Relaxed structures: TiNb2V2B6

In TiNb2V2B6, one Nb atom in 8 was replaced by Zr or Ta. All runs used one cell of 44 atoms, in which the atoms and the lattice relaxed.

TiNb2V2B6 (Cmmm), relaxed in r2SCAN:
{"group": "Cmmm", "cell": {"a": 3.059, "b": 22.1, "c": 3.184}, "sites": [["B", "4i", 0, 0.2725, 0], ["B", "4j", 0, 0.0818, 0.5], ["B", "4j", 0, 0.4602, 0.5], ["Nb", "4j", 0, 0.1911, 0.5], ["Ti", "2a", 0, 0, 0], ["V", "4i", 0, 0.3883, 0]]}

TiNb2V2B6 (Cmmm), relaxed in PBEsol:
{"group": "Cmmm", "cell": {"a": 3.047, "b": 22.003, "c": 3.161}, "sites": [["B", "4i", 0, 0.2726, 0], ["B", "4j", 0, 0.0819, 0.5], ["B", "4j", 0, 0.4601, 0.5], ["Nb", "4j", 0, 0.1911, 0.5], ["Ti", "2a", 0, 0, 0], ["V", "4i", 0, 0.3881, 0]]}

TiNb2V2B6 (Cmmm), relaxed in HSE06:
{"group": "Cmmm", "cell": {"a": 3.049, "b": 21.976, "c": 3.164}, "sites": [["B", "4i", 0, 0.2727, 0], ["B", "4j", 0, 0.0823, 0.5], ["B", "4j", 0, 0.4601, 0.5], ["Nb", "4j", 0, 0.191, 0.5], ["Ti", "2a", 0, 0, 0], ["V", "4i", 0, 0.3883, 0]]}

Zr substituting for Nb in TiNb2V2B6 (Cmmm), 1 in 8, relaxed in r2SCAN:
44
Lattice="0 0 6.3884 6.1229 -0.0001 -3.1942 1.5306 11.1013 -3.1942" pbc="T T T"
B 6.126 10.211 -4.791
B 4.604 5.085 -3.21
B 6.123 6.061 -3.194
V 3.061 8.626 -3.196
V 6.123 8.628 -3.194
Ti 4.592 11.091 -3.194
B 4.595 0.872 -1.597
B 3.061 1.763 -1.597
B 6.124 1.81 -1.597
Zr 3.061 4.217 -1.597
Nb 6.125 4.249 -1.597
Nb 1.533 6.866 -1.597
Nb 4.59 6.866 -1.597
B 1.532 9.285 -1.597
B 4.591 9.287 -1.597
B 3.061 10.213 -1.597
B 6.122 10.214 -1.597
V 1.523 2.455 0.011
V 4.6 2.455 0.01
B 1.518 5.085 0.015
B 4.604 5.085 0.015
B 3.061 6.07 0.012
B 6.123 6.061 0
V 3.061 8.626 0.002
V 6.123 8.628 0
Ti 1.531 11.094 0
Ti 4.592 11.091 0
B 1.531 0.876 1.597
B 4.592 0.877 1.597
B 3.061 1.81 1.597
B 6.122 1.81 1.597
Nb 3.061 4.247 1.597
Nb 6.12 4.249 1.597
Nb 1.525 6.872 1.597
Nb 4.598 6.872 1.597
B 1.529 9.288 1.597
B 4.592 9.289 1.597
B 3.058 10.211 1.597
V 1.523 2.455 3.184
V 4.6 2.455 3.184
B 1.518 5.085 3.179
B 3.061 6.07 3.182
Ti 1.531 11.094 3.194
B 1.528 0.872 4.791

Zr substituting for Nb in TiNb2V2B6 (Cmmm), 1 in 8, relaxed in PBEsol:
44
Lattice="0 0 6.342 6.0994 -0.0001 -3.171 1.5247 11.0476 -3.171" pbc="T T T"
B 6.103 10.16 -4.757
B 4.586 5.057 -3.186
B 6.099 6.033 -3.171
V 3.049 8.58 -3.173
V 6.099 8.582 -3.171
Ti 4.574 11.038 -3.171
B 4.578 0.87 -1.586
B 3.05 1.757 -1.586
B 6.1 1.805 -1.586
Zr 3.05 4.197 -1.586
Nb 6.102 4.229 -1.586
Nb 1.527 6.832 -1.586
Nb 4.573 6.832 -1.586
B 1.526 9.238 -1.586
B 4.573 9.239 -1.586
B 3.049 10.163 -1.586
B 6.099 10.164 -1.586
V 1.518 2.448 0.01
V 4.582 2.448 0.01
B 1.513 5.057 0.015
B 4.586 5.057 0.015
B 3.05 6.043 0.011
B 6.099 6.033 0
V 3.049 8.58 0.002
V 6.099 8.582 0
Ti 1.525 11.04 0
Ti 4.574 11.038 0
B 1.525 0.874 1.586
B 4.574 0.874 1.586
B 3.05 1.805 1.586
B 6.099 1.804 1.586
Nb 3.05 4.228 1.586
Nb 6.097 4.229 1.586
Nb 1.52 6.838 1.586
Nb 4.58 6.838 1.586
B 1.524 9.241 1.586
B 4.575 9.242 1.586
B 3.047 10.16 1.586
V 1.518 2.448 3.161
V 4.582 2.448 3.161
B 1.513 5.057 3.156
B 3.05 6.043 3.16
Ti 1.525 11.04 3.171
B 1.522 0.87 4.757

Zr substituting for Nb in TiNb2V2B6 (Cmmm), 1 in 8, relaxed in HSE06:
44
Lattice="0 0 6.3475 6.1048 -0.0001 -3.1738 1.526 11.038 -3.1738" pbc="T T T"
B 6.108 10.151 -4.761
B 4.591 5.05 -3.189
B 6.105 6.03 -3.174
V 3.052 8.578 -3.175
V 6.105 8.58 -3.174
Ti 4.578 11.028 -3.174
B 4.582 0.87 -1.587
B 3.052 1.764 -1.587
B 6.106 1.811 -1.587
Zr 3.052 4.193 -1.587
Nb 6.107 4.222 -1.587
Nb 1.528 6.829 -1.587
Nb 4.577 6.828 -1.587
B 1.528 9.222 -1.587
B 4.577 9.224 -1.587
B 3.052 10.154 -1.587
B 6.104 10.154 -1.587
V 1.519 2.44 0.01
V 4.586 2.44 0.01
B 1.514 5.05 0.015
B 4.591 5.05 0.015
B 3.052 6.04 0.012
B 6.105 6.03 0
V 3.052 8.578 0.002
V 6.105 8.58 0
Ti 1.526 11.031 0
Ti 4.578 11.028 0
B 1.527 0.874 1.587
B 4.578 0.874 1.587
B 3.052 1.811 1.587
B 6.103 1.811 1.587
Nb 3.052 4.22 1.587
Nb 6.103 4.222 1.587
Nb 1.521 6.834 1.587
Nb 4.584 6.835 1.587
B 1.525 9.225 1.587
B 4.579 9.226 1.587
B 3.049 10.151 1.587
V 1.519 2.44 3.164
V 4.586 2.44 3.164
B 1.514 5.05 3.159
B 3.052 6.04 3.162
Ti 1.526 11.031 3.174
B 1.523 0.87 4.761

Ta substituting for Nb in TiNb2V2B6 (Cmmm), 1 in 8, relaxed in r2SCAN:
44
Lattice="0 0 6.3666 6.1163 -0.0001 -3.1833 1.529 11.044 -3.1833" pbc="T T T"
B 6.116 10.165 -4.775
B 4.585 5.02 -3.181
B 6.116 6.019 -3.183
V 3.058 8.575 -3.183
V 6.116 8.575 -3.183
B 4.587 0.881 -1.592
B 3.058 1.815 -1.592
B 6.117 1.807 -1.592
Ta 3.058 4.221 -1.592
Nb 6.115 4.221 -1.592
Nb 1.529 6.823 -1.592
Nb 4.588 6.823 -1.592
B 1.529 9.238 -1.592
B 4.587 9.238 -1.592
B 3.058 10.164 -1.592
B 6.116 10.165 -1.592
Ti 0 0.001 0
Ti 3.058 0.002 0
V 1.53 2.47 -0.001
V 4.587 2.47 -0.001
B 1.531 5.02 -0.002
B 4.585 5.02 -0.002
B 3.058 6.019 -0.002
B 6.116 6.019 0
V 3.058 8.575 0
V 6.116 8.575 0
B 1.529 0.88 1.592
B 4.587 0.88 1.592
B 3.058 1.806 1.592
B 6.116 1.807 1.592
Nb 3.058 4.22 1.592
Nb 6.118 4.221 1.592
Nb 1.529 6.821 1.592
Nb 4.587 6.821 1.592
B 1.529 9.238 1.592
B 4.587 9.238 1.592
B 3.058 10.165 1.592
Ti 0 0.001 3.183
Ti 3.058 0.002 3.183
V 1.53 2.47 3.184
V 4.587 2.47 3.184
B 1.531 5.02 3.185
B 3.058 6.019 3.185
B 1.53 0.881 4.775

Ta substituting for Nb in TiNb2V2B6 (Cmmm), 1 in 8, relaxed in PBEsol:
44
Lattice="0 0 6.3209 6.0937 0 -3.1605 1.5234 10.9969 -3.1605" pbc="T T T"
B 6.093 10.121 -4.741
B 4.569 4.998 -3.159
B 6.094 5.995 -3.16
V 3.047 8.535 -3.161
V 6.094 8.535 -3.161
B 4.57 0.878 -1.58
B 3.047 1.807 -1.58
B 6.094 1.801 -1.58
Ta 3.047 4.203 -1.58
Nb 6.092 4.204 -1.58
Nb 1.523 6.793 -1.58
Nb 4.571 6.793 -1.58
B 1.523 9.196 -1.58
B 4.57 9.196 -1.58
B 3.047 10.12 -1.58
B 6.094 10.12 -1.58
Ti 0 0 0
Ti 3.047 0.001 0
V 1.524 2.463 0
V 4.57 2.463 0
B 1.525 4.998 -0.001
B 4.569 4.998 -0.001
B 3.047 5.996 -0.001
B 6.094 5.995 0
V 3.047 8.535 0
V 6.094 8.535 0
B 1.523 0.877 1.58
B 4.57 0.877 1.58
B 3.047 1.801 1.58
B 6.093 1.801 1.58
Nb 3.047 4.203 1.58
Nb 6.095 4.204 1.58
Nb 1.523 6.792 1.58
Nb 4.57 6.792 1.58
B 1.524 9.196 1.58
B 4.57 9.196 1.58
B 3.047 10.12 1.58
Ti 0 0 3.16
Ti 3.047 0.001 3.161
V 1.524 2.463 3.161
V 4.57 2.463 3.161
B 1.525 4.998 3.162
B 3.047 5.996 3.162
B 1.524 0.878 4.741

Ta substituting for Nb in TiNb2V2B6 (Cmmm), 1 in 8, relaxed in HSE06:
44
Lattice="0 0 6.3274 6.0985 0 -3.1637 1.5245 10.9854 -3.1637" pbc="T T T"
B 6.098 10.109 -4.746
B 4.573 4.991 -3.163
B 6.098 5.992 -3.164
V 3.049 8.53 -3.164
V 6.098 8.531 -3.164
B 4.574 0.878 -1.582
B 3.049 1.812 -1.582
B 6.099 1.807 -1.582
Ta 3.049 4.194 -1.582
Nb 6.097 4.196 -1.582
Nb 1.524 6.79 -1.582
Nb 4.574 6.79 -1.582
B 1.525 9.178 -1.582
B 4.574 9.178 -1.582
B 3.049 10.108 -1.582
B 6.098 10.108 -1.582
Ti 0 0 0
Ti 3.049 0.001 0
V 1.525 2.456 0
V 4.574 2.456 0
B 1.525 4.991 -0.001
B 4.573 4.991 -0.001
B 3.049 5.993 -0.001
B 6.098 5.992 0
V 3.049 8.53 0
V 6.098 8.531 0
B 1.525 0.877 1.582
B 4.574 0.877 1.582
B 3.049 1.807 1.582
B 6.098 1.807 1.582
Nb 3.049 4.195 1.582
Nb 6.1 4.196 1.582
Nb 1.524 6.789 1.582
Nb 4.574 6.789 1.582
B 1.525 9.178 1.582
B 4.574 9.178 1.582
B 3.049 10.109 1.582
Ti 0 0 3.164
Ti 3.049 0.001 3.164
V 1.525 2.456 3.164
V 4.574 2.456 3.164
B 1.525 4.991 3.164
B 3.049 5.993 3.164
B 1.525 0.878 4.746
